Relaxed structures: SrO2

In SrO2, one Sr atom in 12 was replaced by Ca, Rb or Lu. All runs used one cell of 36 atoms, in which the atoms and the lattice relaxed.

SrO2 (Cmcm), relaxed in PBE0:
{"group": "Cmcm", "cell": {"a": 5.144, "b": 8.273, "c": 4.892}, "sites": [["O", "8g", 0.1431, 0.1338, 0.75], ["Sr", "4c", 0, 0.1594, 0.25]]}

Ca substituting for Sr in SrO2 (Cmcm), 1 in 12, relaxed in r2SCAN:
{"group": "Amm2", "cell": {"a": 9.74, "b": 15.279, "c": 8.271}, "sites": [["Ca", "2a", 0, 0, 0.5133], ["O", "4d", 0, 0.0491, 0.7904], ["O", "4d", 0, 0.1092, 0.2979], ["O", "4d", 0, 0.2074, 0.3082], ["O", "4e", 0.5, 0.049, 0.7995], ["O", "4e", 0.5, 0.1145, 0.2969], ["O", "4e", 0.5, 0.2123, 0.302], ["O", "8f", 0.243, 0.0488, 0.5354], ["O", "8f", 0.249, 0.2177, 0.0356], ["O", "8f", 0.2496, 0.1198, 0.0299], ["Sr", "2b", 0.5, 0, 0.5095], ["Sr", "4c", 0.2486, 0, 0.8263], ["Sr", "4d", 0, 0.1678, 0.0069], ["Sr", "4e", 0.5, 0.1682, 0.0064], ["Sr", "8f", 0.2488, 0.1635, 0.3261]]}

Ca substituting for Sr in SrO2 (Cmcm), 1 in 12, relaxed in PBEsol:
{"group": "Amm2", "cell": {"a": 9.673, "b": 15.343, "c": 8.139}, "sites": [["Ca", "2a", 0, 0, 0.5115], ["O", "4d", 0, 0.0486, 0.7907], ["O", "4d", 0, 0.1108, 0.2988], ["O", "4d", 0, 0.2079, 0.3081], ["O", "4e", 0.5, 0.0484, 0.7994], ["O", "4e", 0.5, 0.116, 0.2986], ["O", "4e", 0.5, 0.2127, 0.3015], ["O", "8f", 0.2433, 0.0482, 0.5345], ["O", "8f", 0.249, 0.2164, 0.0346], ["O", "8f", 0.2497, 0.1197, 0.0305], ["Sr", "2b", 0.5, 0, 0.5069], ["Sr", "4c", 0.2487, 0, 0.8278], ["Sr", "4d", 0, 0.1674, 0.0053], ["Sr", "4e", 0.5, 0.1678, 0.0046], ["Sr", "8f", 0.2488, 0.1641, 0.3284]]}

Ca substituting for Sr in SrO2 (Cmcm), 1 in 12, relaxed in r2SCAN+D3(BJ):
{"group": "Amm2", "cell": {"a": 9.715, "b": 14.916, "c": 8.355}, "sites": [["Ca", "2a", 0, 0, 0.5156], ["O", "4d", 0, 0.0503, 0.7897], ["O", "4d", 0, 0.1074, 0.2968], ["O", "4d", 0, 0.2079, 0.3072], ["O", "4e", 0.5, 0.0501, 0.799], ["O", "4e", 0.5, 0.1124, 0.2946], ["O", "4e", 0.5, 0.2126, 0.3017], ["O", "8f", 0.243, 0.05, 0.5369], ["O", "8f", 0.2491, 0.2196, 0.0371], ["O", "8f", 0.2495, 0.1194, 0.0302], ["Sr", "2b", 0.5, 0, 0.5128], ["Sr", "4c", 0.2485, 0, 0.824], ["Sr", "4d", 0, 0.1682, 0.0094], ["Sr", "4e", 0.5, 0.1686, 0.0089], ["Sr", "8f", 0.2488, 0.1631, 0.3231]]}

Ca substituting for Sr in SrO2 (Cmcm), 1 in 12, relaxed in PBE0:
{"group": "Amm2", "cell": {"a": 9.737, "b": 15.327, "c": 8.249}, "sites": [["Ca", "2a", 0, 0, 0.5126], ["O", "4d", 0, 0.0482, 0.7905], ["O", "4d", 0, 0.1117, 0.3003], ["O", "4d", 0, 0.208, 0.3077], ["O", "4e", 0.5, 0.048, 0.7991], ["O", "4e", 0.5, 0.1167, 0.2997], ["O", "4e", 0.5, 0.2127, 0.3018], ["O", "8f", 0.2434, 0.0479, 0.5337], ["O", "8f", 0.249, 0.2156, 0.0342], ["O", "8f", 0.2495, 0.1195, 0.0308], ["Sr", "2b", 0.5, 0, 0.5084], ["Sr", "4c", 0.2486, 0, 0.825], ["Sr", "4d", 0, 0.1671, 0.0077], ["Sr", "4e", 0.5, 0.1674, 0.007], ["Sr", "8f", 0.2487, 0.1643, 0.3266]]}

Ca substituting for Sr in SrO2 (Cmcm), 1 in 12, relaxed in HSE06:
{"group": "Amm2", "cell": {"a": 9.741, "b": 15.297, "c": 8.266}, "sites": [["Ca", "2a", 0, 0, 0.5128], ["O", "4d", 0, 0.0483, 0.7903], ["O", "4d", 0, 0.1116, 0.3005], ["O", "4d", 0, 0.2082, 0.3075], ["O", "4e", 0.5, 0.0481, 0.7989], ["O", "4e", 0.5, 0.1167, 0.2998], ["O", "4e", 0.5, 0.2129, 0.3016], ["O", "8f", 0.2434, 0.048, 0.5337], ["O", "8f", 0.249, 0.2156, 0.0341], ["O", "8f", 0.2495, 0.1193, 0.0312], ["Sr", "2b", 0.5, 0, 0.5087], ["Sr", "4c", 0.2486, 0, 0.8245], ["Sr", "4d", 0, 0.167, 0.0081], ["Sr", "4e", 0.5, 0.1674, 0.0075], ["Sr", "8f", 0.2487, 0.1644, 0.3263]]}

Rb substituting for Sr in SrO2 (Cmcm), 1 in 12, spin-polarized, relaxed in r2SCAN:
{"group": "Amm2", "cell": {"a": 9.887, "b": 15.773, "c": 8.182}, "sites": [["O", "4d", 0, 0.0439, 0.8139], ["O", "4d", 0, 0.1475, 0.3162], ["O", "4d", 0, 0.2389, 0.2733], ["O", "4e", 0.5, 0.0473, 0.8006], ["O", "4e", 0.5, 0.1255, 0.3075], ["O", "4e", 0.5, 0.2201, 0.2993], ["O", "8f", 0.2481, 0.1133, 0.0421], ["O", "8f", 0.2522, 0.2078, 0.0303], ["O", "8f", 0.2606, 0.0469, 0.5292], ["Rb", "2a", 0, 0, 0.4612], ["Sr", "2b", 0.5, 0, 0.4974], ["Sr", "4c", 0.2536, 0, 0.822], ["Sr", "4d", 0, 0.1671, 0.0098], ["Sr", "4e", 0.5, 0.1631, 0.0082], ["Sr", "8f", 0.2511, 0.1716, 0.3333]]}

Rb substituting for Sr in SrO2 (Cmcm), 1 in 12, spin-polarized, relaxed in PBEsol:
{"group": "Amm2", "cell": {"a": 9.814, "b": 15.817, "c": 8.078}, "sites": [["O", "4d", 0, 0.045, 0.8215], ["O", "4d", 0, 0.1369, 0.3026], ["O", "4d", 0, 0.2288, 0.2831], ["O", "4e", 0.5, 0.0466, 0.8045], ["O", "4e", 0.5, 0.1226, 0.3016], ["O", "4e", 0.5, 0.2162, 0.3004], ["O", "8f", 0.2503, 0.1184, 0.035], ["O", "8f", 0.2516, 0.2119, 0.032], ["O", "8f", 0.2623, 0.0465, 0.5322], ["Rb", "2a", 0, 0, 0.481], ["Sr", "2b", 0.5, 0, 0.499], ["Sr", "4c", 0.25, 0, 0.827], ["Sr", "4d", 0, 0.1664, 0.0022], ["Sr", "4e", 0.5, 0.1656, 0.0033], ["Sr", "8f", 0.2502, 0.1683, 0.3327]]}

Rb substituting for Sr in SrO2 (Cmcm), 1 in 12, spin-polarized, relaxed in r2SCAN+D3(BJ):
{"group": "Amm2", "cell": {"a": 9.879, "b": 14.982, "c": 8.353}, "sites": [["O", "4d", 0, 0.0455, 0.8083], ["O", "4d", 0, 0.1668, 0.3376], ["O", "4d", 0, 0.2434, 0.7597], ["O", "4e", 0.5, 0.0498, 0.7956], ["O", "4e", 0.5, 0.1279, 0.3101], ["O", "4e", 0.5, 0.2272, 0.2942], ["O", "8f", 0.2439, 0.1053, 0.0528], ["O", "8f", 0.2537, 0.2038, 0.0275], ["O", "8f", 0.2594, 0.0496, 0.5271], ["Rb", "2a", 0, 0, 0.4534], ["Sr", "2b", 0.5, 0, 0.5006], ["Sr", "4c", 0.2527, 0, 0.8129], ["Sr", "4d", 0, 0.1729, 0.0167], ["Sr", "4e", 0.5, 0.1592, 0.0162], ["Sr", "8f", 0.2529, 0.1753, 0.3283]]}

Rb substituting for Sr in SrO2 (Cmcm), 1 in 12, spin-polarized, relaxed in PBE0:
{"group": "Amm2", "cell": {"a": 9.904, "b": 15.657, "c": 8.262}, "sites": [["O", "4d", 0, 0.0419, 0.8182], ["O", "4d", 0, 0.1475, 0.3154], ["O", "4d", 0, 0.2391, 0.2755], ["O", "4e", 0.5, 0.047, 0.8036], ["O", "4e", 0.5, 0.1232, 0.3005], ["O", "4e", 0.5, 0.2173, 0.3014], ["O", "8f", 0.2461, 0.1162, 0.0355], ["O", "8f", 0.253, 0.2102, 0.0323], ["O", "8f", 0.2616, 0.0471, 0.5325], ["Rb", "2a", 0, 0, 0.461], ["Sr", "2b", 0.5, 0, 0.499], ["Sr", "4c", 0.2598, 0, 0.8201], ["Sr", "4d", 0, 0.1726, 0.0151], ["Sr", "4e", 0.5, 0.1654, 0.0093], ["Sr", "8f", 0.2518, 0.1697, 0.3302]]}

Rb substituting for Sr in SrO2 (Cmcm), 1 in 12, spin-polarized, relaxed in HSE06:
{"group": "Amm2", "cell": {"a": 9.908, "b": 15.654, "c": 8.266}, "sites": [["O", "4d", 0, 0.0419, 0.8181], ["O", "4d", 0, 0.1478, 0.3156], ["O", "4d", 0, 0.2393, 0.2753], ["O", "4e", 0.5, 0.047, 0.8037], ["O", "4e", 0.5, 0.1232, 0.3005], ["O", "4e", 0.5, 0.2173, 0.3014], ["O", "8f", 0.246, 0.1161, 0.0357], ["O", "8f", 0.253, 0.2102, 0.0323], ["O", "8f", 0.2616, 0.0471, 0.5325], ["Rb", "2a", 0, 0, 0.4609], ["Sr", "2b", 0.5, 0, 0.499], ["Sr", "4c", 0.2597, 0, 0.82], ["Sr", "4d", 0, 0.1727, 0.0152], ["Sr", "4e", 0.5, 0.1654, 0.0094], ["Sr", "8f", 0.2519, 0.1698, 0.3301]]}

Lu substituting for Sr in SrO2 (Cmcm), 1 in 12, spin-polarized, relaxed in r2SCAN (doubtful):
{"group": "Amm2", "cell": {"a": 9.675, "b": 15.608, "c": 8.108}, "sites": [["Lu", "2a", 0, 0, 0.5275], ["O", "4d", 0, 0.0711, 0.7601], ["O", "4d", 0, 0.1037, 0.3106], ["O", "4d", 0, 0.1999, 0.3171], ["O", "4e", 0.5, 0.0478, 0.7978], ["O", "4e", 0.5, 0.1171, 0.3037], ["O", "4e", 0.5, 0.2128, 0.3014], ["O", "8f", 0.2374, 0.0475, 0.5315], ["O", "8f", 0.2488, 0.1183, 0.0349], ["O", "8f", 0.2494, 0.2141, 0.0322], ["Sr", "2b", 0.5, 0, 0.5064], ["Sr", "4c", 0.2385, 0, 0.83], ["Sr", "4d", 0, 0.1691, 0.0011], ["Sr", "4e", 0.5, 0.1657, 0.0022], ["Sr", "8f", 0.2492, 0.1647, 0.3309]]}

Lu substituting for Sr in SrO2 (Cmcm), 1 in 12, spin-polarized, relaxed in PBEsol:
{"group": "Amm2", "cell": {"a": 9.611, "b": 15.569, "c": 8.024}, "sites": [["Lu", "2a", 0, 0, 0.5268], ["O", "4d", 0, 0.0706, 0.7613], ["O", "4d", 0, 0.1048, 0.3124], ["O", "4d", 0, 0.2006, 0.3147], ["O", "4e", 0.5, 0.0476, 0.7984], ["O", "4e", 0.5, 0.1174, 0.304], ["O", "4e", 0.5, 0.2126, 0.301], ["O", "8f", 0.238, 0.0474, 0.5318], ["O", "8f", 0.2486, 0.1187, 0.035], ["O", "8f", 0.2495, 0.214, 0.0317], ["Sr", "2b", 0.5, 0, 0.506], ["Sr", "4c", 0.2383, 0, 0.8311], ["Sr", "4d", 0, 0.1694, 0.9993], ["Sr", "4e", 0.5, 0.1657, 0.0013], ["Sr", "8f", 0.2492, 0.1648, 0.3315]]}

Lu substituting for Sr in SrO2 (Cmcm), 1 in 12, spin-polarized, relaxed in r2SCAN+D3(BJ):
{"group": "Amm2", "cell": {"a": 9.652, "b": 15.356, "c": 8.156}, "sites": [["Lu", "2a", 0, 0, 0.5283], ["O", "4d", 0, 0.0723, 0.7598], ["O", "4d", 0, 0.1028, 0.3106], ["O", "4d", 0, 0.2004, 0.3161], ["O", "4e", 0.5, 0.0486, 0.7969], ["O", "4e", 0.5, 0.1165, 0.3027], ["O", "4e", 0.5, 0.2137, 0.3004], ["O", "8f", 0.2375, 0.0483, 0.5324], ["O", "8f", 0.2487, 0.1175, 0.0358], ["O", "8f", 0.2495, 0.2147, 0.0328], ["Sr", "2b", 0.5, 0, 0.5081], ["Sr", "4c", 0.2385, 0, 0.8282], ["Sr", "4d", 0, 0.169, 0.003], ["Sr", "4e", 0.5, 0.1655, 0.0039], ["Sr", "8f", 0.2493, 0.1648, 0.329]]}

Lu substituting for Sr in SrO2 (Cmcm), 1 in 12, spin-polarized, relaxed in PBE0:
{"group": "Amm2", "cell": {"a": 9.676, "b": 15.542, "c": 8.138}, "sites": [["Lu", "2a", 0, 0, 0.5288], ["O", "4d", 0, 0.0708, 0.7617], ["O", "4d", 0, 0.1048, 0.3113], ["O", "4d", 0, 0.1998, 0.3159], ["O", "4e", 0.5, 0.0473, 0.7982], ["O", "4e", 0.5, 0.1176, 0.3044], ["O", "4e", 0.5, 0.2122, 0.3019], ["O", "8f", 0.2375, 0.0471, 0.5314], ["O", "8f", 0.2488, 0.119, 0.0343], ["O", "8f", 0.2494, 0.2136, 0.0319], ["Sr", "2b", 0.5, 0, 0.5083], ["Sr", "4c", 0.2385, 0, 0.829], ["Sr", "4d", 0, 0.1691, 0.0016], ["Sr", "4e", 0.5, 0.1656, 0.0038], ["Sr", "8f", 0.249, 0.1647, 0.3292]]}

Lu substituting for Sr in SrO2 (Cmcm), 1 in 12, spin-polarized, relaxed in HSE06:
{"group": "Amm2", "cell": {"a": 9.679, "b": 15.538, "c": 8.143}, "sites": [["Lu", "2a", 0, 0, 0.529], ["O", "4d", 0, 0.0708, 0.7617], ["O", "4d", 0, 0.1048, 0.3114], ["O", "4d", 0, 0.1998, 0.3158], ["O", "4e", 0.5, 0.0473, 0.7981], ["O", "4e", 0.5, 0.1175, 0.3044], ["O", "4e", 0.5, 0.2122, 0.3018], ["O", "8f", 0.2375, 0.0471, 0.5315], ["O", "8f", 0.2488, 0.1189, 0.0344], ["O", "8f", 0.2494, 0.2136, 0.0319], ["Sr", "2b", 0.5, 0, 0.5084], ["Sr", "4c", 0.2385, 0, 0.8289], ["Sr", "4d", 0, 0.1691, 0.0016], ["Sr", "4e", 0.5, 0.1657, 0.0039], ["Sr", "8f", 0.249, 0.1647, 0.329]]}
